Relaxed structures: Hf3Zr2C2N3

Biaxial strain was applied to Hf3Zr2C2N3 in the (0001) plane. Positive strain is tensile. The atoms and the rest of the lattice relaxed, so that the only stress is the imposed one.

Hf3Zr2C2N3 (R3m), relaxed in PW91 (SIESTA):
{"group": "R3m", "cell": {"a": 3.267, "c": 39.978}, "sites": [["C", "3a", 0, 0, 0.3013], ["C", "3a", 0, 0, 0.8996], ["Hf", "3a", 0, 0, 0.6001], ["Hf", "3a", 0, 0, 0.7991], ["Hf", "3a", 0, 0, 0.9995], ["N", "3a", 0, 0, 0.1013], ["N", "3a", 0, 0, 0.4977], ["N", "3a", 0, 0, 0.7002], ["Zr", "3a", 0, 0, 0.2006], ["Zr", "3a", 0, 0, 0.4008]]}

Hf3Zr2C2N3 (R3m), -1.6% biaxial strain in the (0001) plane, relaxed in PBE (VASP):
{"group": "R3m", "cell": {"a": 3.208, "c": 40.304}, "sites": [["C", "3a", 0, 0, 0.1003], ["C", "3a", 0, 0, 0.6988], ["Hf", "3a", 0, 0, 0.0004], ["Hf", "3a", 0, 0, 0.2009], ["Hf", "3a", 0, 0, 0.3999], ["N", "3a", 0, 0, 0.3001], ["N", "3a", 0, 0, 0.5023], ["N", "3a", 0, 0, 0.8985], ["Zr", "3a", 0, 0, 0.5993], ["Zr", "3a", 0, 0, 0.7995]]}

Hf3Zr2C2N3 (R3m), -1.6% biaxial strain in the (0001) plane, relaxed in PW91 (SIESTA):
{"group": "R3m", "cell": {"a": 3.215, "c": 40.394}, "sites": [["C", "3a", 0, 0, 0.3012], ["C", "3a", 0, 0, 0.8997], ["Hf", "3a", 0, 0, 0.6], ["Hf", "3a", 0, 0, 0.7992], ["Hf", "3a", 0, 0, 0.9994], ["N", "3a", 0, 0, 0.1013], ["N", "3a", 0, 0, 0.4979], ["N", "3a", 0, 0, 0.7], ["Zr", "3a", 0, 0, 0.2006], ["Zr", "3a", 0, 0, 0.4007]]}

Hf3Zr2C2N3 (R3m), -0.8% biaxial strain in the (0001) plane, relaxed in PBE (VASP):
{"group": "R3m", "cell": {"a": 3.234, "c": 40.09}, "sites": [["C", "3a", 0, 0, 0.1004], ["C", "3a", 0, 0, 0.6987], ["Hf", "3a", 0, 0, 0.0004], ["Hf", "3a", 0, 0, 0.2009], ["Hf", "3a", 0, 0, 0.3999], ["N", "3a", 0, 0, 0.3], ["N", "3a", 0, 0, 0.5023], ["N", "3a", 0, 0, 0.8986], ["Zr", "3a", 0, 0, 0.5992], ["Zr", "3a", 0, 0, 0.7995]]}

Hf3Zr2C2N3 (R3m), -0.8% biaxial strain in the (0001) plane, relaxed in PW91 (SIESTA):
{"group": "R3m", "cell": {"a": 3.241, "c": 40.181}, "sites": [["C", "3a", 0, 0, 0.3012], ["C", "3a", 0, 0, 0.8996], ["Hf", "3a", 0, 0, 0.6001], ["Hf", "3a", 0, 0, 0.7991], ["Hf", "3a", 0, 0, 0.9994], ["N", "3a", 0, 0, 0.1013], ["N", "3a", 0, 0, 0.4978], ["N", "3a", 0, 0, 0.7001], ["Zr", "3a", 0, 0, 0.2006], ["Zr", "3a", 0, 0, 0.4008]]}

Hf3Zr2C2N3 (R3m), +0.8% biaxial strain in the (0001) plane, relaxed in PBE (VASP):
{"group": "R3m", "cell": {"a": 3.286, "c": 39.694}, "sites": [["C", "3a", 0, 0, 0.3014], ["C", "3a", 0, 0, 0.8995], ["Hf", "3a", 0, 0, 0.6001], ["Hf", "3a", 0, 0, 0.799], ["Hf", "3a", 0, 0, 0.9997], ["N", "3a", 0, 0, 0.1014], ["N", "3a", 0, 0, 0.4975], ["N", "3a", 0, 0, 0.7002], ["Zr", "3a", 0, 0, 0.2004], ["Zr", "3a", 0, 0, 0.4008]]}

Hf3Zr2C2N3 (R3m), +0.8% biaxial strain in the (0001) plane, relaxed in PW91 (SIESTA):
{"group": "R3m", "cell": {"a": 3.293, "c": 39.787}, "sites": [["C", "3a", 0, 0, 0.1005], ["C", "3a", 0, 0, 0.6986], ["Hf", "3a", 0, 0, 0.0005], ["Hf", "3a", 0, 0, 0.201], ["Hf", "3a", 0, 0, 0.3999], ["N", "3a", 0, 0, 0.2997], ["N", "3a", 0, 0, 0.5023], ["N", "3a", 0, 0, 0.8988], ["Zr", "3a", 0, 0, 0.5992], ["Zr", "3a", 0, 0, 0.7995]]}

Hf3Zr2C2N3 (R3m), +1.6% biaxial strain in the (0001) plane, relaxed in PBE (VASP):
{"group": "R3m", "cell": {"a": 3.312, "c": 39.506}, "sites": [["C", "3a", 0, 0, 0.3015], ["C", "3a", 0, 0, 0.8995], ["Hf", "3a", 0, 0, 0.6001], ["Hf", "3a", 0, 0, 0.799], ["Hf", "3a", 0, 0, 0.9997], ["N", "3a", 0, 0, 0.1013], ["N", "3a", 0, 0, 0.4975], ["N", "3a", 0, 0, 0.7003], ["Zr", "3a", 0, 0, 0.2004], ["Zr", "3a", 0, 0, 0.4008]]}

Hf3Zr2C2N3 (R3m), +1.6% biaxial strain in the (0001) plane, relaxed in PW91 (SIESTA):
{"group": "R3m", "cell": {"a": 3.319, "c": 39.601}, "sites": [["C", "3a", 0, 0, 0.3014], ["C", "3a", 0, 0, 0.8995], ["Hf", "3a", 0, 0, 0.6001], ["Hf", "3a", 0, 0, 0.799], ["Hf", "3a", 0, 0, 0.9995], ["N", "3a", 0, 0, 0.1012], ["N", "3a", 0, 0, 0.4977], ["N", "3a", 0, 0, 0.7004], ["Zr", "3a", 0, 0, 0.2005], ["Zr", "3a", 0, 0, 0.4008]]}

Hf3Zr2C2N3 (R3m), +1.6% biaxial strain in the (0001) plane, other dimensions held, relaxed in PBE (VASP):
{"group": "R3m", "cell": {"a": 3.312, "c": 39.888}, "sites": [["C", "3a", 0, 0, 0.3014], ["C", "3a", 0, 0, 0.8995], ["Hf", "3a", 0, 0, 0.6001], ["Hf", "3a", 0, 0, 0.799], ["Hf", "3a", 0, 0, 0.9996], ["N", "3a", 0, 0, 0.1014], ["N", "3a", 0, 0, 0.4974], ["N", "3a", 0, 0, 0.7002], ["Zr", "3a", 0, 0, 0.2005], ["Zr", "3a", 0, 0, 0.4008]]}

Hf3Zr2C2N3 (R3m), +1.6% biaxial strain in the (0001) plane, other dimensions held, relaxed in PW91 (SIESTA):
{"group": "R3m", "cell": {"a": 3.319, "c": 39.979}, "sites": [["C", "3a", 0, 0, 0.3014], ["C", "3a", 0, 0, 0.8995], ["Hf", "3a", 0, 0, 0.6001], ["Hf", "3a", 0, 0, 0.799], ["Hf", "3a", 0, 0, 0.9994], ["N", "3a", 0, 0, 0.1013], ["N", "3a", 0, 0, 0.4976], ["N", "3a", 0, 0, 0.7003], ["Zr", "3a", 0, 0, 0.2006], ["Zr", "3a", 0, 0, 0.4008]]}
